Relaxed structures: TaP2

Films of TaP2 with (100) faces were cut to different thicknesses. Each has the bulk's composition, and bare surfaces. The in-plane lattice was held at the bulk's, and all atoms relaxed.

The (100) surface of TaP2 (C2/m), 3.9 Å film, relaxed in PBEsol (VASP):
6
Lattice="3.2492 0 0 0 7.4704 0 0 0 15.4619" pbc="T T F"
Ta 1.625 4.518 6.715
P 0 6.391 6.708
P 1.625 2.13 6.859
P 1.625 1.036 8.602
Ta 1.625 6.119 8.747
P 0 4.246 8.754

The (100) surface of TaP2 (C2/m), 7.7 Å film, relaxed in PBEsol (VASP):
12
Lattice="3.2492 0 0 0 7.4704 0 0 0 19.3128" pbc="T T F"
Ta 1.625 4.409 6.616
P 1.625 2.042 6.788
P 0 6.319 6.862
P 0 4.093 8.509
P 1.625 1.194 8.795
Ta 1.625 6.106 8.885
Ta 0 2.379 10.428
P 0 7.292 10.517
P 1.625 4.392 10.804
P 1.625 2.166 12.451
P 0 6.443 12.525
Ta 0 4.076 12.697

The (100) surface of TaP2 (C2/m), 11.6 Å film, relaxed in PBEsol (VASP):
18
Lattice="3.2492 0 0 0 7.4704 0 0 0 23.1637" pbc="T T F"
Ta 1.625 4.432 6.611
P 1.625 2.064 6.745
P 0 6.337 6.901
P 0 4.091 8.5
P 1.625 1.179 8.766
Ta 1.625 6.089 8.926
Ta 0 2.333 10.379
P 0 7.272 10.543
P 1.625 4.339 10.823
P 1.625 1.994 12.34
P 0 6.531 12.621
Ta 0 4 12.785
Ta 1.625 0.244 14.238
P 1.625 5.154 14.398
P 0 2.242 14.663
P 0 7.467 16.263
P 1.625 4.269 16.418
Ta 1.625 1.901 16.553

The (100) surface of TaP2 (C2/m), 15.4 Å film, relaxed in PBEsol (VASP):
24
Lattice="3.2492 0 0 0 7.4704 0 0 0 27.0147" pbc="T T F"
Ta 1.625 4.43 6.612
P 1.625 2.063 6.738
P 0 6.335 6.902
P 0 4.092 8.501
P 1.625 1.185 8.76
Ta 1.625 6.089 8.929
Ta 0 2.339 10.376
P 0 7.277 10.528
P 1.625 4.341 10.838
P 1.625 1.99 12.341
P 0 6.518 12.597
Ta 0 3.978 12.81
Ta 1.625 0.203 14.205
P 1.625 5.134 14.418
P 0 2.191 14.673
P 0 7.311 16.176
P 1.625 4.375 16.486
Ta 1.625 1.842 16.639
Ta 0 5.562 18.085
P 0 2.996 18.254
P 1.625 0.09 18.513
P 1.625 5.317 20.113
P 0 2.119 20.277
Ta 0 7.221 20.403
